Relaxed structures: ScPtPdIn

In ScPtPdIn, every Pd atom was replaced by Cu, Rh or Ag. Each began in the structure of ScPtPdIn, and the atoms and the lattice relaxed within its symmetry.

ScPtPdIn (F-43m), relaxed in BEEF-vdW (VASP):
{"group": "F-43m", "cell": {"a": 6.624}, "sites": [["In", "4b", 0, 0, 0.5], ["Pd", "4c", 0.25, 0.25, 0.25], ["Pt", "4d", 0.25, 0.25, 0.75], ["Sc", "4a", 0, 0, 0]]}

ScPtPdIn (F-43m), relaxed in LDA (GPAW):
{"group": "F-43m", "cell": {"a": 6.427}, "sites": [["In", "4b", 0, 0, 0.5], ["Pd", "4c", 0.25, 0.25, 0.25], ["Pt", "4d", 0.25, 0.25, 0.75], ["Sc", "4a", 0, 0, 0]]}

ScPtPdIn (F-43m), relaxed in SCAN (VASP):
{"group": "F-43m", "cell": {"a": 6.494}, "sites": [["In", "4b", 0, 0, 0.5], ["Pd", "4c", 0.25, 0.25, 0.25], ["Pt", "4d", 0.25, 0.25, 0.75], ["Sc", "4a", 0, 0, 0]]}

ScPtPdIn (F-43m), relaxed in HSE12 (our DFT code):
{"group": "F-43m", "cell": {"a": 6.536}, "sites": [["In", "4b", 0, 0, 0.5], ["Pd", "4c", 0.25, 0.25, 0.25], ["Pt", "4d", 0.25, 0.25, 0.75], ["Sc", "4a", 0, 0, 0]]}

ScPtCuIn (F-43m), unstable to distortion according to a learned potential, relaxed in BEEF-vdW (VASP):
{"group": "F-43m", "cell": {"a": 6.562}, "sites": [["Cu", "4c", 0.25, 0.25, 0.25], ["In", "4b", 0, 0, 0.5], ["Pt", "4d", 0.25, 0.25, 0.75], ["Sc", "4a", 0, 0, 0]]}

ScPtCuIn (F-43m), unstable to distortion according to a learned potential, relaxed in SCAN (VASP):
{"group": "F-43m", "cell": {"a": 6.424}, "sites": [["Cu", "4c", 0.25, 0.25, 0.25], ["In", "4b", 0, 0, 0.5], ["Pt", "4d", 0.25, 0.25, 0.75], ["Sc", "4a", 0, 0, 0]]}

ScPtCuIn (F-43m), unstable to distortion according to a learned potential, relaxed in HSE12 (our DFT code):
{"group": "F-43m", "cell": {"a": 6.484}, "sites": [["Cu", "4c", 0.25, 0.25, 0.25], ["In", "4b", 0, 0, 0.5], ["Pt", "4d", 0.25, 0.25, 0.75], ["Sc", "4a", 0, 0, 0]]}

ScPtCuIn (F-43m), unstable to distortion according to a learned potential, relaxed in optB88-vdW (CP2K):
{"group": "F-43m", "cell": {"a": 6.539}, "sites": [["Cu", "4c", 0.25, 0.25, 0.25], ["In", "4b", 0, 0, 0.5], ["Pt", "4d", 0.25, 0.25, 0.75], ["Sc", "4a", 0, 0, 0]]}

ScPtRhIn (F-43m), unstable to distortion according to a learned potential, relaxed in PBEsol (our DFT code):
{"group": "F-43m", "cell": {"a": 6.431}, "sites": [["In", "4b", 0, 0, 0.5], ["Pt", "4d", 0.25, 0.25, 0.75], ["Rh", "4c", 0.25, 0.25, 0.25], ["Sc", "4a", 0, 0, 0]]}

ScPtRhIn (F-43m), unstable to distortion according to a learned potential, relaxed in BEEF-vdW (VASP):
{"group": "F-43m", "cell": {"a": 6.553}, "sites": [["In", "4b", 0, 0, 0.5], ["Pt", "4d", 0.25, 0.25, 0.75], ["Rh", "4c", 0.25, 0.25, 0.25], ["Sc", "4a", 0, 0, 0]]}

ScPtRhIn (F-43m), unstable to distortion according to a learned potential, relaxed in LDA (GPAW):
{"group": "F-43m", "cell": {"a": 6.375}, "sites": [["In", "4b", 0, 0, 0.5], ["Pt", "4d", 0.25, 0.25, 0.75], ["Rh", "4c", 0.25, 0.25, 0.25], ["Sc", "4a", 0, 0, 0]]}

ScPtRhIn (F-43m), unstable to distortion according to a learned potential, relaxed in SCAN (VASP):
{"group": "F-43m", "cell": {"a": 6.429}, "sites": [["In", "4b", 0, 0, 0.5], ["Pt", "4d", 0.25, 0.25, 0.75], ["Rh", "4c", 0.25, 0.25, 0.25], ["Sc", "4a", 0, 0, 0]]}

ScPtRhIn (F-43m), unstable to distortion according to a learned potential, relaxed in HSE12 (our DFT code):
{"group": "F-43m", "cell": {"a": 6.456}, "sites": [["In", "4b", 0, 0, 0.5], ["Pt", "4d", 0.25, 0.25, 0.75], ["Rh", "4c", 0.25, 0.25, 0.25], ["Sc", "4a", 0, 0, 0]]}

ScPtRhIn (F-43m), unstable to distortion according to a learned potential, relaxed in HSE06 (our DFT code):
{"group": "F-43m", "cell": {"a": 6.465}, "sites": [["In", "4b", 0, 0, 0.5], ["Pt", "4d", 0.25, 0.25, 0.75], ["Rh", "4c", 0.25, 0.25, 0.25], ["Sc", "4a", 0, 0, 0]]}

ScPtRhIn (F-43m), unstable to distortion according to a learned potential, relaxed in optB88-vdW (CP2K):
{"group": "F-43m", "cell": {"a": 6.53}, "sites": [["In", "4b", 0, 0, 0.5], ["Pt", "4d", 0.25, 0.25, 0.75], ["Rh", "4c", 0.25, 0.25, 0.25], ["Sc", "4a", 0, 0, 0]]}

ScPtAgIn (F-43m), relaxed in BEEF-vdW (VASP):
{"group": "F-43m", "cell": {"a": 6.723}, "sites": [["Ag", "4c", 0.25, 0.25, 0.25], ["In", "4b", 0, 0, 0.5], ["Pt", "4d", 0.25, 0.25, 0.75], ["Sc", "4a", 0, 0, 0]]}

ScPtAgIn (F-43m), relaxed in LDA (GPAW):
{"group": "F-43m", "cell": {"a": 6.509}, "sites": [["Ag", "4c", 0.25, 0.25, 0.25], ["In", "4b", 0, 0, 0.5], ["Pt", "4d", 0.25, 0.25, 0.75], ["Sc", "4a", 0, 0, 0]]}

ScPtAgIn (F-43m), relaxed in SCAN (VASP):
{"group": "F-43m", "cell": {"a": 6.585}, "sites": [["Ag", "4c", 0.25, 0.25, 0.25], ["In", "4b", 0, 0, 0.5], ["Pt", "4d", 0.25, 0.25, 0.75], ["Sc", "4a", 0, 0, 0]]}

ScPtAgIn (F-43m), relaxed in HSE12 (our DFT code):
{"group": "F-43m", "cell": {"a": 6.632}, "sites": [["Ag", "4c", 0.25, 0.25, 0.25], ["In", "4b", 0, 0, 0.5], ["Pt", "4d", 0.25, 0.25, 0.75], ["Sc", "4a", 0, 0, 0]]}

ScPtAgIn (F-43m), relaxed in HSE06 (our DFT code):
{"group": "F-43m", "cell": {"a": 6.638}, "sites": [["Ag", "4c", 0.25, 0.25, 0.25], ["In", "4b", 0, 0, 0.5], ["Pt", "4d", 0.25, 0.25, 0.75], ["Sc", "4a", 0, 0, 0]]}

ScPtAgIn (F-43m), relaxed in optB88-vdW (CP2K):
{"group": "F-43m", "cell": {"a": 6.692}, "sites": [["Ag", "4c", 0.25, 0.25, 0.25], ["In", "4b", 0, 0, 0.5], ["Pt", "4d", 0.25, 0.25, 0.75], ["Sc", "4a", 0, 0, 0]]}

ScPtCuIn (F-43m), held on the lattice of ScPtPdIn, relaxed in r2SCAN (our DFT code):
{"group": "F-43m", "cell": {"a": 6.535}, "sites": [["Cu", "4c", 0.25, 0.25, 0.25], ["In", "4b", 0, 0, 0.5], ["Pt", "4d", 0.25, 0.25, 0.75], ["Sc", "4a", 0, 0, 0]]}

ScPtCuIn (F-43m), held on the lattice of ScPtPdIn, relaxed in PBEsol (our DFT code):
{"group": "F-43m", "cell": {"a": 6.491}, "sites": [["Cu", "4c", 0.25, 0.25, 0.25], ["In", "4b", 0, 0, 0.5], ["Pt", "4d", 0.25, 0.25, 0.75], ["Sc", "4a", 0, 0, 0]]}

ScPtCuIn (F-43m), held on the lattice of ScPtPdIn, relaxed in BEEF-vdW (VASP):
{"group": "F-43m", "cell": {"a": 6.623}, "sites": [["Cu", "4c", 0.25, 0.25, 0.25], ["In", "4b", 0, 0, 0.5], ["Pt", "4d", 0.25, 0.25, 0.75], ["Sc", "4a", 0, 0, 0]]}

ScPtCuIn (F-43m), held on the lattice of ScPtPdIn, relaxed in LDA (GPAW):
{"group": "F-43m", "cell": {"a": 6.427}, "sites": [["Cu", "4c", 0.25, 0.25, 0.25], ["In", "4b", 0, 0, 0.5], ["Pt", "4d", 0.25, 0.25, 0.75], ["Sc", "4a", 0, 0, 0]]}

ScPtCuIn (F-43m), held on the lattice of ScPtPdIn, relaxed in SCAN (VASP):
{"group": "F-43m", "cell": {"a": 6.494}, "sites": [["Cu", "4c", 0.25, 0.25, 0.25], ["In", "4b", 0, 0, 0.5], ["Pt", "4d", 0.25, 0.25, 0.75], ["Sc", "4a", 0, 0, 0]]}

ScPtCuIn (F-43m), held on the lattice of ScPtPdIn, relaxed in HSE12 (our DFT code):
{"group": "F-43m", "cell": {"a": 6.536}, "sites": [["Cu", "4c", 0.25, 0.25, 0.25], ["In", "4b", 0, 0, 0.5], ["Pt", "4d", 0.25, 0.25, 0.75], ["Sc", "4a", 0, 0, 0]]}

ScPtCuIn (F-43m), held on the lattice of ScPtPdIn, relaxed in HSE06 (our DFT code):
{"group": "F-43m", "cell": {"a": 6.542}, "sites": [["Cu", "4c", 0.25, 0.25, 0.25], ["In", "4b", 0, 0, 0.5], ["Pt", "4d", 0.25, 0.25, 0.75], ["Sc", "4a", 0, 0, 0]]}

ScPtCuIn (F-43m), held on the lattice of ScPtPdIn, relaxed in optB88-vdW (CP2K):
{"group": "F-43m", "cell": {"a": 6.592}, "sites": [["Cu", "4c", 0.25, 0.25, 0.25], ["In", "4b", 0, 0, 0.5], ["Pt", "4d", 0.25, 0.25, 0.75], ["Sc", "4a", 0, 0, 0]]}
